Relaxed structures: Cd5Zn3Se8

One point defect at a time was put into Cd5Zn3Se8: Cd-on-Zn antisite (site 3 of 3); Se vacancy (site 4 of 8). The perfect cell has 48 atoms. Its lattice was held, and the atoms relaxed.

Cd5Zn3Se8 (P3m1), relaxed in HSE06:
{"group": "P3m1", "cell": {"a": 4.218, "c": 27.804}, "sites": [["Cd", "1a", 0, 0, 0.128], ["Cd", "1a", 0, 0, 0.374], ["Cd", "1a", 0, 0, 0.6202], ["Cd", "1b", "1/3", "2/3", 0.7511], ["Cd", "1b", "1/3", "2/3", 0.9971], ["Se", "1a", 0, 0, 0.0328], ["Se", "1a", 0, 0, 0.2785], ["Se", "1a", 0, 0, 0.5246], ["Se", "1a", 0, 0, 0.7864], ["Se", "1b", "1/3", "2/3", 0.1633], ["Se", "1b", "1/3", "2/3", 0.4094], ["Se", "1b", "1/3", "2/3", 0.6559], ["Se", "1b", "1/3", "2/3", 0.9016], ["Zn", "1a", 0, 0, 0.8752], ["Zn", "1b", "1/3", "2/3", 0.2521], ["Zn", "1b", "1/3", "2/3", 0.4982]]}

Cd5Zn3Se8 (P3m1), relaxed in PBEsol:
{"group": "P3m1", "cell": {"a": 4.167, "c": 27.559}, "sites": [["Cd", "1a", 0, 0, 0.1279], ["Cd", "1a", 0, 0, 0.3737], ["Cd", "1a", 0, 0, 0.6197], ["Cd", "1b", "1/3", "2/3", 0.7509], ["Cd", "1b", "1/3", "2/3", 0.9967], ["Se", "1a", 0, 0, 0.0329], ["Se", "1a", 0, 0, 0.2784], ["Se", "1a", 0, 0, 0.5243], ["Se", "1a", 0, 0, 0.7868], ["Se", "1b", "1/3", "2/3", 0.1638], ["Se", "1b", "1/3", "2/3", 0.4098], ["Se", "1b", "1/3", "2/3", 0.6559], ["Se", "1b", "1/3", "2/3", 0.9014], ["Zn", "1a", 0, 0, 0.8754], ["Zn", "1b", "1/3", "2/3", 0.2524], ["Zn", "1b", "1/3", "2/3", 0.4984]]}

Cd5Zn3Se8 (P3m1), relaxed in r2SCAN:
{"group": "P3m1", "cell": {"a": 4.198, "c": 27.786}, "sites": [["Cd", "1a", 0, 0, 0.128], ["Cd", "1a", 0, 0, 0.3738], ["Cd", "1a", 0, 0, 0.6196], ["Cd", "1b", "1/3", "2/3", 0.751], ["Cd", "1b", "1/3", "2/3", 0.9967], ["Se", "1a", 0, 0, 0.033], ["Se", "1a", 0, 0, 0.2784], ["Se", "1a", 0, 0, 0.5243], ["Se", "1a", 0, 0, 0.7869], ["Se", "1b", "1/3", "2/3", 0.164], ["Se", "1b", "1/3", "2/3", 0.4099], ["Se", "1b", "1/3", "2/3", 0.656], ["Se", "1b", "1/3", "2/3", 0.9013], ["Zn", "1a", 0, 0, 0.8752], ["Zn", "1b", "1/3", "2/3", 0.2522], ["Zn", "1b", "1/3", "2/3", 0.4981]]}

A neutral Cd-on-Zn antisite (site 3 of 3) in Cd5Zn3Se8 (P3m1), 48-atom cell, relaxed in HSE06:
{"group": "P31m", "cell": {"a": 7.305, "c": 27.804}, "sites": [["Cd", "1a", 0, 0, 0.2525], ["Cd", "1a", 0, 0, 0.7512], ["Cd", "1a", 0, 0, 0.997], ["Cd", "2b", "1/3", "2/3", 0.7511], ["Cd", "2b", "1/3", "2/3", 0.9956], ["Cd", "3c", 0, 0.3329, 0.6207], ["Cd", "3c", 0, 0.3363, 0.3757], ["Cd", "3c", 0, 0.3378, 0.1264], ["Se", "1a", 0, 0, 0.1577], ["Se", "1a", 0, 0, 0.4094], ["Se", "1a", 0, 0, 0.6562], ["Se", "1a", 0, 0, 0.9013], ["Se", "2b", "1/3", "2/3", 0.1631], ["Se", "2b", "1/3", "2/3", 0.4114], ["Se", "2b", "1/3", "2/3", 0.656], ["Se", "2b", "1/3", "2/3", 0.9004], ["Se", "3c", 0, 0.3325, 0.5254], ["Se", "3c", 0, 0.3333, 0.786], ["Se", "3c", 0, 0.335, 0.0314], ["Se", "3c", 0, 0.3513, 0.2805], ["Zn", "1a", 0, 0, 0.4984], ["Zn", "2b", "1/3", "2/3", 0.252], ["Zn", "2b", "1/3", "2/3", 0.4998], ["Zn", "3c", 0, 0.3326, 0.8747]]}

A neutral Cd-on-Zn antisite (site 3 of 3) in Cd5Zn3Se8 (P3m1), 48-atom cell, relaxed in PBEsol:
{"group": "P31m", "cell": {"a": 7.217, "c": 27.559}, "sites": [["Cd", "1a", 0, 0, 0.2529], ["Cd", "1a", 0, 0, 0.751], ["Cd", "1a", 0, 0, 0.9967], ["Cd", "2b", "1/3", "2/3", 0.7509], ["Cd", "2b", "1/3", "2/3", 0.9951], ["Cd", "3c", 0, 0.3328, 0.6203], ["Cd", "3c", 0, 0.3366, 0.3755], ["Cd", "3c", 0, 0.3381, 0.1263], ["Se", "1a", 0, 0, 0.1581], ["Se", "1a", 0, 0, 0.4096], ["Se", "1a", 0, 0, 0.6563], ["Se", "1a", 0, 0, 0.9011], ["Se", "2b", "1/3", "2/3", 0.1636], ["Se", "2b", "1/3", "2/3", 0.4118], ["Se", "2b", "1/3", "2/3", 0.6561], ["Se", "2b", "1/3", "2/3", 0.9001], ["Se", "3c", 0, 0.3324, 0.5251], ["Se", "3c", 0, 0.3333, 0.7864], ["Se", "3c", 0, 0.3352, 0.0315], ["Se", "3c", 0, 0.3523, 0.2805], ["Zn", "1a", 0, 0, 0.4984], ["Zn", "2b", "1/3", "2/3", 0.2521], ["Zn", "2b", "1/3", "2/3", 0.5001], ["Zn", "3c", 0, 0.3326, 0.8749]]}

A neutral Cd-on-Zn antisite (site 3 of 3) in Cd5Zn3Se8 (P3m1), 48-atom cell, relaxed in r2SCAN:
{"group": "P31m", "cell": {"a": 7.271, "c": 27.786}, "sites": [["Cd", "1a", 0, 0, 0.2528], ["Cd", "1a", 0, 0, 0.7511], ["Cd", "1a", 0, 0, 0.9967], ["Cd", "2b", "1/3", "2/3", 0.751], ["Cd", "2b", "1/3", "2/3", 0.9951], ["Cd", "3c", 0, 0.3329, 0.6202], ["Cd", "3c", 0, 0.3367, 0.3755], ["Cd", "3c", 0, 0.3382, 0.1264], ["Se", "1a", 0, 0, 0.1581], ["Se", "1a", 0, 0, 0.4097], ["Se", "1a", 0, 0, 0.6563], ["Se", "1a", 0, 0, 0.9011], ["Se", "2b", "1/3", "2/3", 0.1638], ["Se", "2b", "1/3", "2/3", 0.4119], ["Se", "2b", "1/3", "2/3", 0.6561], ["Se", "2b", "1/3", "2/3", 0.9001], ["Se", "3c", 0, 0.3324, 0.525], ["Se", "3c", 0, 0.3333, 0.7865], ["Se", "3c", 0, 0.3352, 0.0316], ["Se", "3c", 0, 0.353, 0.2805], ["Zn", "1a", 0, 0, 0.4982], ["Zn", "2b", "1/3", "2/3", 0.2521], ["Zn", "2b", "1/3", "2/3", 0.4998], ["Zn", "3c", 0, 0.3326, 0.8747]]}

A neutral Se vacancy (site 4 of 8) in Cd5Zn3Se8 (P3m1), 48-atom cell, relaxed in HSE06:
{"group": "P31m", "cell": {"a": 7.305, "c": 27.804}, "sites": [["Cd", "1a", 0, 0, 0.7262], ["Cd", "1a", 0, 0, 0.9954], ["Cd", "2b", "1/3", "2/3", 0.7505], ["Cd", "2b", "1/3", "2/3", 0.9922], ["Cd", "3c", 0, 0.2856, 0.6292], ["Cd", "3c", 0, 0.3337, 0.1268], ["Cd", "3c", 0, 0.3371, 0.3778], ["Se", "1a", 0, 0, 0.1635], ["Se", "1a", 0, 0, 0.412], ["Se", "1a", 0, 0, 0.8991], ["Se", "2b", "1/3", "2/3", 0.1635], ["Se", "2b", "1/3", "2/3", 0.416], ["Se", "2b", "1/3", "2/3", 0.6546], ["Se", "2b", "1/3", "2/3", 0.8954], ["Se", "3c", 0, 0.3145, 0.7789], ["Se", "3c", 0, 0.3257, 0.5322], ["Se", "3c", 0, 0.3341, 0.2812], ["Se", "3c", 0, 0.3357, 0.0304], ["Zn", "1a", 0, 0, 0.2534], ["Zn", "1a", 0, 0, 0.5006], ["Zn", "2b", "1/3", "2/3", 0.2531], ["Zn", "2b", "1/3", "2/3", 0.5063], ["Zn", "3c", 0, 0.3267, 0.8687]]}

A neutral Se vacancy (site 4 of 8) in Cd5Zn3Se8 (P3m1), 48-atom cell, relaxed in PBEsol:
{"group": "P31m", "cell": {"a": 7.217, "c": 27.559}, "sites": [["Cd", "1a", 0, 0, 0.7226], ["Cd", "1a", 0, 0, 0.995], ["Cd", "2b", "1/3", "2/3", 0.7497], ["Cd", "2b", "1/3", "2/3", 0.9908], ["Cd", "3c", 0, 0.2758, 0.6305], ["Cd", "3c", 0, 0.3338, 0.1264], ["Cd", "3c", 0, 0.3384, 0.3782], ["Se", "1a", 0, 0, 0.1641], ["Se", "1a", 0, 0, 0.4125], ["Se", "1a", 0, 0, 0.8986], ["Se", "2b", "1/3", "2/3", 0.1641], ["Se", "2b", "1/3", "2/3", 0.4177], ["Se", "2b", "1/3", "2/3", 0.6539], ["Se", "2b", "1/3", "2/3", 0.894], ["Se", "3c", 0, 0.3109, 0.7779], ["Se", "3c", 0, 0.3244, 0.5334], ["Se", "3c", 0, 0.3343, 0.2816], ["Se", "3c", 0, 0.3367, 0.0301], ["Zn", "1a", 0, 0, 0.254], ["Zn", "1a", 0, 0, 0.5009], ["Zn", "2b", "1/3", "2/3", 0.2536], ["Zn", "2b", "1/3", "2/3", 0.5081], ["Zn", "3c", 0, 0.3256, 0.8676]]}

A neutral Se vacancy (site 4 of 8) in Cd5Zn3Se8 (P3m1), 48-atom cell, relaxed in r2SCAN:
{"group": "P31m", "cell": {"a": 7.271, "c": 27.786}, "sites": [["Cd", "1a", 0, 0, 0.7239], ["Cd", "1a", 0, 0, 0.995], ["Cd", "2b", "1/3", "2/3", 0.7501], ["Cd", "2b", "1/3", "2/3", 0.9912], ["Cd", "3c", 0, 0.2786, 0.6298], ["Cd", "3c", 0, 0.3338, 0.1267], ["Cd", "3c", 0, 0.3379, 0.378], ["Se", "1a", 0, 0, 0.1642], ["Se", "1a", 0, 0, 0.4125], ["Se", "1a", 0, 0, 0.8986], ["Se", "2b", "1/3", "2/3", 0.1643], ["Se", "2b", "1/3", "2/3", 0.4172], ["Se", "2b", "1/3", "2/3", 0.6542], ["Se", "2b", "1/3", "2/3", 0.8944], ["Se", "3c", 0, 0.3122, 0.7786], ["Se", "3c", 0, 0.325, 0.5327], ["Se", "3c", 0, 0.3342, 0.2813], ["Se", "3c", 0, 0.3364, 0.0304], ["Zn", "1a", 0, 0, 0.2538], ["Zn", "1a", 0, 0, 0.5007], ["Zn", "2b", "1/3", "2/3", 0.2534], ["Zn", "2b", "1/3", "2/3", 0.5071], ["Zn", "3c", 0, 0.3259, 0.8679]]}
